Relaxed structures: LaMn12

One point defect at a time was put into LaMn12: Mn vacancy (10-fold site); Mn vacancy (12-fold site). The perfect cell has 26 atoms. Its lattice was held, and the atoms relaxed.

LaMn12 (I4/mmm), spin-polarized, relaxed in PBEsol (doubtful):
{"group": "I4/mmm", "cell": {"a": 8.32, "c": 4.522}, "sites": [["La", "2a", 0, 0, 0], ["Mn", "8f", 0.25, 0.25, 0.25], ["Mn", "8i", 0, 0.3682, 0], ["Mn", "8j", 0, 0.2326, 0.5]]}

A neutral Mn vacancy (10-fold site) in LaMn12 (I4/mmm), 26-atom cell, spin-polarized, relaxed in PBEsol (doubtful):
25
Lattice="4.1599 4.1599 2.2611 4.1599 -4.1599 2.2611 4.1599 -4.1599 -6.7833" pbc="T T T"
Mn 6.095 -4.065 -4.648
Mn 4.196 -2.175 -4.594
Mn 8.262 -5.237 -4.532
Mn 6.23 -2.076 -3.547
Mn 6.21 -6.185 -3.413
Mn 2.08 -2.08 -3.392
La 4.16 -4.16 -2.261
Mn 7.185 -4.14 -2.26
Mn 8.283 -1.9 -2.277
Mn 4.166 -1.097 -2.261
Mn 6.373 -0.001 -2.308
Mn 9.375 -4.091 -2.241
Mn 6.24 -2.08 -1.131
Mn 6.107 -4.159 0.047
Mn 8.314 -3.063 0
Mn 4.197 -2.26 0.016
Mn 3.105 -0.069 -0.02
La 0 0 0
Mn 5.294 -0.02 -0.002
Mn 2.08 -2.08 1.131
Mn 6.269 2.025 1.152
Mn 6.25 -2.084 1.286
Mn 8.284 -1.985 2.333
Mn 4.218 1.077 2.271
Mn 6.385 -0.095 2.387

A neutral Mn vacancy (12-fold site) in LaMn12 (I4/mmm), 26-atom cell, spin-polarized, relaxed in PBEsol (doubtful):
25
Lattice="4.1599 4.1599 2.2611 4.1599 -4.1599 2.2611 4.1599 -4.1599 -6.7833" pbc="T T T"
Mn 6.025 -4.16 -4.571
Mn 8.382 -5.231 -4.472
Mn 8.382 -3.088 -4.472
Mn 4.154 -2.263 -4.529
Mn 6.225 -6.211 -3.406
Mn 2.1 -2.079 -3.388
Mn 6.225 -2.109 -3.406
Mn 7.169 -4.16 -2.278
Mn 8.314 -1.897 -2.268
Mn 4.199 -1.105 -2.313
Mn 6.463 0 -2.261
Mn 9.394 -4.16 -2.23
Mn 6.26 -2.081 -1.127
Mn 8.359 -3.055 -0.052
Mn 5.268 0 -0.096
Mn 6.125 -4.16 0.038
Mn 4.203 -2.119 0.026
Mn 3.026 0 0.037
Mn 4.203 2.119 0.026
La 8.243 0 0.158
Mn 6.249 -2.069 1.174
Mn 6.249 2.069 1.174
Mn 6.213 -2.102 3.365
Mn 6.213 2.102 3.365
La 8.212 0 4.369
